Relaxed structures: Rb3AuBr2

In Rb3AuBr2, a fraction x of the Rb atoms was replaced by Cs. Every composition used one cell of 12 atoms with 6 of these sites, and the atoms and the lattice relaxed.

Rb3AuBr2 (Immm), relaxed in r2SCAN:
{"group": "Immm", "cell": {"a": 4.896, "b": 6.939, "c": 14.764}, "sites": [["Au", "2d", 0, 0.5, 0], ["Br", "4j", 0, 0.5, 0.3338], ["Rb", "2a", 0, 0, 0], ["Rb", "4i", 0, 0, 0.3312]]}

CsRb5Au2Br4 (C2/m), relaxed in PBEsol:
{"group": "C2/m", "cell": {"a": 8.443, "b": 14.724, "c": 8.442, "beta": 109.31}, "sites": [["Au", "4i", 0.2452, 0.5, 0.2508], ["Br", "8j", 0.2438, 0.3297, 0.745], ["Cs", "2a", 0, 0, 0], ["Rb", "2d", 0, 0.5, 0.5], ["Rb", "4g", 0, 0.3304, 0], ["Rb", "4h", 0, 0.1669, 0.5]]}

Cs3Rb3Au2Br4 (C2/m), relaxed in PBEsol:
{"group": "C2/m", "cell": {"a": 8.582, "b": 14.939, "c": 8.57, "beta": 109.51}, "sites": [["Au", "4i", 0.2354, 0.5, 0.2424], ["Br", "8j", 0.2413, 0.3331, 0.753], ["Cs", "2a", 0, 0, 0], ["Cs", "4h", 0, 0.1629, 0.5], ["Rb", "2d", 0, 0.5, 0.5], ["Rb", "4g", 0, 0.3287, 0]]}

Cs5RbAu2Br4 (C2), relaxed in PBEsol:
{"group": "C2", "cell": {"a": 8.707, "b": 15.149, "c": 8.704, "beta": 109.43}, "sites": [["Au", "4c", 0.2454, 0.0028, 0.7462], ["Br", "4c", 0.2428, 0.1669, 0.2544], ["Br", "4c", 0.2452, 0.3291, 0.7458], ["Cs", "2a", 0, 0.3351, 0], ["Cs", "2a", 0, 0.6655, 0], ["Cs", "2a", 0, 0.9985, 0], ["Cs", "2b", 0, 0.5003, 0.5], ["Cs", "2b", 0, 0.8336, 0.5], ["Rb", "2b", 0, 0.1693, 0.5]]}

Cs3AuBr2 (Immm), relaxed in r2SCAN:
{"group": "Immm", "cell": {"a": 5.158, "b": 7.301, "c": 15.526}, "sites": [["Au", "2d", 0, 0.5, 0], ["Br", "4j", 0, 0.5, 0.3333], ["Cs", "2a", 0, 0, 0], ["Cs", "4i", 0, 0, 0.3331]]}
